Relaxed structures: In3Sb

In In3Sb, every In atom was replaced by Li, Ag or Hg. Each began in the structure of In3Sb, and the atoms and the lattice relaxed within its symmetry.

In3Sb (Pm-3m), relaxed in LDA (GPAW):
{"group": "Pm-3m", "cell": {"a": 4.651}, "sites": [["In", "3c", 0, 0.5, 0.5], ["Sb", "1a", 0, 0, 0]]}

Li3Sb (Pm-3m), relaxed in LDA (GPAW):
{"group": "Pm-3m", "cell": {"a": 4.097}, "sites": [["Li", "3c", 0, 0.5, 0.5], ["Sb", "1a", 0, 0, 0]]}

Ag3Sb (Pm-3m), relaxed in LDA (GPAW):
{"group": "Pm-3m", "cell": {"a": 4.151}, "sites": [["Ag", "3c", 0, 0.5, 0.5], ["Sb", "1a", 0, 0, 0]]}

Hg3Sb (Pm-3m), held on the lattice of In3Sb, relaxed in LDA (GPAW):
{"group": "Pm-3m", "cell": {"a": 4.651}, "sites": [["Hg", "3c", 0, 0.5, 0.5], ["Sb", "1a", 0, 0, 0]]}
